Relaxed structures: In3GaSe2S2

One point defect at a time was put into In3GaSe2S2: In vacancy (next to 1 In, 2 S and 1 Se); In vacancy (next to 1 Ga, 1 S and 2 Se); S interstitial. The perfect cell has 24 atoms. Its lattice was held, and the atoms relaxed.

A neutral In vacancy (next to 1 In, 2 S and 1 Se) in In3GaSe2S2 (Cm), 24-atom cell, relaxed in r2SCAN+D3(BJ):
23
Lattice="5.6279 -5.8721 0.002 5.6279 5.8721 0.002 -3.3248 0 8.9692" pbc="T T T"
Ga 4.12 -1.933 0.109
Ga 4.12 1.933 0.109
Ga 9.779 0 0.275
S 3.282 0 1.239
S 3.289 -3.823 1.298
S 3.289 3.823 1.298
Se 6.39 0 2.617
Se 0.535 -1.75 3.155
Se 0.535 1.75 3.155
In 5.474 -1.821 4.265
In 5.474 1.821 4.265
In 2.698 -2.027 4.773
In 2.698 2.027 4.773
In -0.207 0 5.052
S 1.681 -3.956 5.94
S 1.681 3.956 5.94
S 1.96 0 6.235
Se 4.667 -3.954 7.313
Se 4.667 3.954 7.313
Se 4.786 0 7.472
In -2.195 0 8.733
In 3.455 -1.885 8.802
In 3.455 1.885 8.802

A neutral In vacancy (next to 1 In, 2 S and 1 Se) in In3GaSe2S2 (Cm), 24-atom cell, relaxed in rVV10:
23
Lattice="5.751 -6.0226 0.035 5.751 6.0226 0.035 -3.3449 0 8.8974" pbc="T T T"
Ga 4.188 -1.992 0.124
Ga 4.188 1.992 0.124
Ga 9.983 0 0.321
S 3.388 0 1.309
S 3.371 -3.925 1.36
S 3.371 3.925 1.36
Se 6.616 0 2.641
Se 0.611 -1.82 3.035
Se 0.611 1.82 3.035
In 5.625 -1.884 4.275
In 5.625 1.884 4.275
In 2.799 -2.089 4.724
In 2.799 2.089 4.724
In -0.163 0 4.943
S 1.718 -4.005 5.97
S 1.718 4.005 5.97
S 2.032 0 6.186
Se 4.768 -4.058 7.287
Se 4.768 4.058 7.287
Se 4.913 0 7.422
In 3.573 -1.926 8.825
In -2.185 0 8.75
In 3.573 1.926 8.825

A neutral In vacancy (next to 1 Ga, 1 S and 2 Se) in In3GaSe2S2 (Cm), 24-atom cell, spin-polarized, relaxed in r2SCAN+D3(BJ):
23
Lattice="5.6279 -5.8721 0.002 5.6279 5.8721 0.002 -3.3248 0 8.9692" pbc="T T T"
Ga 4.137 -1.836 0.193
Ga 4.137 1.836 0.193
Ga 9.083 0 0.464
S 3.319 -3.852 1.418
S 3.319 3.852 1.418
S 3.627 0 1.504
Se 0.844 -1.946 2.807
Se 0.844 1.946 2.807
Se 6.562 0 2.937
In -0.242 0 4.228
In 5.426 -1.977 4.259
In 5.426 1.977 4.259
In 2.719 -1.965 4.71
In 2.719 1.965 4.71
In 8.365 0 4.924
S 1.661 0 5.927
S 1.651 -3.871 6.029
S 1.651 3.871 6.029
Se -0.887 -1.812 7.463
Se 4.491 0 7.485
Se -0.887 1.812 7.463
In 3.416 -2.248 8.778
In 3.416 2.248 8.778

A neutral In vacancy (next to 1 Ga, 1 S and 2 Se) in In3GaSe2S2 (Cm), 24-atom cell, spin-polarized, relaxed in rVV10:
23
Lattice="5.751 -6.0226 0.035 5.751 6.0226 0.035 -3.3449 0 8.8974" pbc="T T T"
Ga 4.216 -1.865 0.219
Ga 4.216 1.865 0.219
Ga 9.327 0 0.471
S 3.418 -3.975 1.449
S 3.418 3.975 1.449
S 3.694 0 1.568
Se 6.629 -4.016 2.791
Se 6.629 4.016 2.791
Se 6.695 0 2.943
In -0.227 0 4.191
In 5.573 -2.035 4.309
In 5.573 2.035 4.309
In 2.801 -2.017 4.683
In 2.801 2.017 4.683
In 8.561 0 4.934
S 1.733 0 5.92
S 1.735 -3.969 6.052
S 1.735 3.969 6.052
Se -0.864 -1.843 7.378
Se 4.631 0 7.408
Se -0.864 1.843 7.378
In 3.541 -2.308 8.76
In 3.541 2.308 8.76

A neutral S interstitial in In3GaSe2S2 (Cm), 24-atom cell, relaxed in r2SCAN+D3(BJ):
25
Lattice="5.6279 -5.8721 0.002 5.6279 5.8721 0.002 -3.3248 0 8.9692" pbc="T T T"
In 6.934 -1.966 0.112
Ga 4.26 -1.849 0.101
Ga 4.211 2.041 0.193
Ga 9.877 0.077 0.299
S 3.368 -3.733 1.206
S 3.429 0.036 1.296
S 3.558 3.976 1.417
Se 0.991 1.982 2.5
Se 6.371 -0.022 2.78
Se 0.954 -1.913 3.065
S 4.127 -5.14 3.955
In 5.352 -2.18 3.971
In 5.334 1.957 4.143
In 2.658 1.876 4.483
In 2.846 -2.217 4.912
In 7.805 -0.075 5.016
In -0.055 -0.637 5.181
S 1.495 3.648 5.914
S 2.075 -0.007 6.127
S 7.016 1.989 6.167
Se -0.97 -1.83 7.396
Se 4.698 -3.847 7.503
Se 4.831 -0.063 7.546
In 3.526 1.869 8.757
In -2.103 0.157 8.963

A neutral S interstitial in In3GaSe2S2 (Cm), 24-atom cell, relaxed in rVV10:
25
Lattice="5.751 -6.0226 0.035 5.751 6.0226 0.035 -3.3449 0 8.8974" pbc="T T T"
In 7.093 -2.033 0.15
Ga 4.355 -1.901 0.103
Ga 4.289 2.081 0.218
Ga 10.094 0.066 0.345
S 3.458 -3.834 1.237
S 3.503 0.029 1.342
S 3.641 4.069 1.46
Se 1.021 2.035 2.499
Se 6.505 -0.008 2.773
Se 0.998 -1.971 2.998
S 4.253 -5.261 3.893
In 5.498 -2.211 4.017
In 5.477 2.026 4.183
In 2.749 1.956 4.502
In 2.917 -2.275 4.889
In 8.027 -0.069 5.01
In -0.013 -0.601 5.124
S 1.565 3.786 5.945
S 2.151 -0.006 6.13
S 7.215 2.026 6.209
Se 4.855 -3.962 7.441
Se 4.791 4.114 7.351
Se 4.971 -0.069 7.491
In 3.647 1.884 8.785
In -2.089 0.128 8.885
